Relaxed structures: ZrCuGe2

In ZrCuGe2, one Cu atom in 8 was replaced by Ni, Pd or Ag. All runs used one cell of 32 atoms, in which the atoms and the lattice relaxed.

Ni substituting for Cu in ZrCuGe2 (P4/nmm), 1 in 8, relaxed in r2SCAN:
{"group": "I-4m2", "cell": {"a": 7.573, "c": 18.364}, "sites": [["Cu", "2b", 0, 0, 0.5], ["Cu", "4f", 0, 0.5, 0.5001], ["Cu", "8g", 0.2492, 0.2492, 0.5], ["Ge", "2c", 0, 0.5, 0.25], ["Ge", "2d", 0, 0.5, 0.75], ["Ge", "4e", 0, 0, 0.2497], ["Ge", "8h", 0.2498, 0.2502, 0.25], ["Ge", "8i", 0, 0.2465, 0.0825], ["Ge", "8i", 0, 0.2495, 0.5858], ["Ni", "2a", 0, 0, 0], ["Zr", "8i", 0, 0.2508, 0.3689], ["Zr", "8i", 0, 0.2511, 0.8694]]}

Ni substituting for Cu in ZrCuGe2 (P4/nmm), 1 in 8, relaxed in PBEsol:
{"group": "I-4m2", "cell": {"a": 7.538, "c": 18.082}, "sites": [["Cu", "2b", 0, 0, 0.5], ["Cu", "4f", 0, 0.5, 0.5001], ["Cu", "8g", 0.2497, 0.2497, 0.5], ["Ge", "2c", 0, 0.5, 0.25], ["Ge", "2d", 0, 0.5, 0.75], ["Ge", "4e", 0, 0, 0.2496], ["Ge", "8h", 0.2498, 0.2502, 0.25], ["Ge", "8i", 0, 0.247, 0.0845], ["Ge", "8i", 0, 0.2495, 0.5875], ["Ni", "2a", 0, 0, 0], ["Zr", "8i", 0, 0.2508, 0.3693], ["Zr", "8i", 0, 0.251, 0.87]]}

Ni substituting for Cu in ZrCuGe2 (P4/nmm), 1 in 8, relaxed in HSE06:
{"group": "I-4m2", "cell": {"a": 7.583, "c": 18.276}, "sites": [["Cu", "2b", 0, 0, 0.5], ["Cu", "4f", 0, 0.5, 0.5002], ["Cu", "8g", 0.2484, 0.2484, 0.5], ["Ge", "2c", 0, 0.5, 0.25], ["Ge", "2d", 0, 0.5, 0.75], ["Ge", "4e", 0, 0, 0.2496], ["Ge", "8h", 0.2498, 0.2502, 0.25], ["Ge", "8i", 0, 0.245, 0.0836], ["Ge", "8i", 0, 0.2493, 0.5882], ["Ni", "2a", 0, 0, 0], ["Zr", "8i", 0, 0.2512, 0.3688], ["Zr", "8i", 0, 0.2515, 0.8694]]}

Pd substituting for Cu in ZrCuGe2 (P4/nmm), 1 in 8, relaxed in r2SCAN:
{"group": "I-4m2", "cell": {"a": 7.59, "c": 18.471}, "sites": [["Cu", "2b", 0, 0, 0.5], ["Cu", "4f", 0, 0.5, 0.0003], ["Cu", "8g", 0.2478, 0.2478, 0.5], ["Ge", "2c", 0, 0.5, 0.25], ["Ge", "2d", 0, 0.5, 0.75], ["Ge", "4e", 0, 0, 0.2496], ["Ge", "8h", 0.2497, 0.2503, 0.75], ["Ge", "8i", 0, 0.2506, 0.5853], ["Ge", "8i", 0, 0.254, 0.0866], ["Pd", "2a", 0, 0, 0], ["Zr", "8i", 0, 0.2486, 0.3681], ["Zr", "8i", 0, 0.2519, 0.8684]]}

Pd substituting for Cu in ZrCuGe2 (P4/nmm), 1 in 8, relaxed in PBEsol:
{"group": "I-4m2", "cell": {"a": 7.558, "c": 18.174}, "sites": [["Cu", "2b", 0, 0, 0.5], ["Cu", "4f", 0, 0.5, 0.0004], ["Cu", "8g", 0.2483, 0.2483, 0.5], ["Ge", "2c", 0, 0.5, 0.25], ["Ge", "2d", 0, 0.5, 0.75], ["Ge", "4e", 0, 0, 0.2495], ["Ge", "8h", 0.2497, 0.2503, 0.75], ["Ge", "8i", 0, 0.2505, 0.5871], ["Ge", "8i", 0, 0.2539, 0.0887], ["Pd", "2a", 0, 0, 0], ["Zr", "8i", 0, 0.2485, 0.3686], ["Zr", "8i", 0, 0.2519, 0.8691]]}

Pd substituting for Cu in ZrCuGe2 (P4/nmm), 1 in 8, relaxed in HSE06:
{"group": "I-4m2", "cell": {"a": 7.596, "c": 18.397}, "sites": [["Cu", "2b", 0, 0, 0.5], ["Cu", "4f", 0, 0.5, 0.0003], ["Cu", "8g", 0.2476, 0.2476, 0.5], ["Ge", "2c", 0, 0.5, 0.25], ["Ge", "2d", 0, 0.5, 0.75], ["Ge", "4e", 0, 0, 0.2494], ["Ge", "8h", 0.2497, 0.2503, 0.75], ["Ge", "8i", 0, 0.2503, 0.5878], ["Ge", "8i", 0, 0.2526, 0.0883], ["Pd", "2a", 0, 0, 0], ["Zr", "8i", 0, 0.249, 0.3679], ["Zr", "8i", 0, 0.2523, 0.8686]]}

Ag substituting for Cu in ZrCuGe2 (P4/nmm), 1 in 8, relaxed in r2SCAN:
{"group": "I-4m2", "cell": {"a": 7.589, "c": 18.554}, "sites": [["Ag", "2a", 0, 0, 0], ["Cu", "2b", 0, 0, 0.5], ["Cu", "4f", 0, 0.5, 0.0007], ["Cu", "8g", 0.2474, 0.2474, 0.5], ["Ge", "2c", 0, 0.5, 0.25], ["Ge", "2d", 0, 0.5, 0.75], ["Ge", "4e", 0, 0, 0.25], ["Ge", "8h", 0.2496, 0.2504, 0.75], ["Ge", "8i", 0, 0.2515, 0.5847], ["Ge", "8i", 0, 0.2573, 0.0897], ["Zr", "8i", 0, 0.2476, 0.3679], ["Zr", "8i", 0, 0.2509, 0.8675]]}

Ag substituting for Cu in ZrCuGe2 (P4/nmm), 1 in 8, relaxed in PBEsol:
{"group": "I-4m2", "cell": {"a": 7.553, "c": 18.261}, "sites": [["Ag", "2a", 0, 0, 0], ["Cu", "2b", 0, 0, 0.5], ["Cu", "4f", 0, 0.5, 0.0007], ["Cu", "8g", 0.2475, 0.2475, 0.5], ["Ge", "2c", 0, 0.5, 0.25], ["Ge", "2d", 0, 0.5, 0.75], ["Ge", "4e", 0, 0, 0.25], ["Ge", "8h", 0.2495, 0.2505, 0.75], ["Ge", "8i", 0, 0.2514, 0.5864], ["Ge", "8i", 0, 0.2569, 0.0913], ["Zr", "8i", 0, 0.2475, 0.3684], ["Zr", "8i", 0, 0.251, 0.8681]]}

Ag substituting for Cu in ZrCuGe2 (P4/nmm), 1 in 8, relaxed in HSE06:
{"group": "I-4m2", "cell": {"a": 7.589, "c": 18.51}, "sites": [["Ag", "2a", 0, 0, 0], ["Cu", "2b", 0, 0, 0.5], ["Cu", "4f", 0, 0.5, 0.0008], ["Cu", "8g", 0.2474, 0.2474, 0.5], ["Ge", "2c", 0, 0.5, 0.25], ["Ge", "2d", 0, 0.5, 0.75], ["Ge", "4e", 0, 0, 0.2502], ["Ge", "8h", 0.2495, 0.2505, 0.75], ["Ge", "8i", 0, 0.2514, 0.5869], ["Ge", "8i", 0, 0.2562, 0.0919], ["Zr", "8i", 0, 0.248, 0.3678], ["Zr", "8i", 0, 0.2509, 0.8674]]}
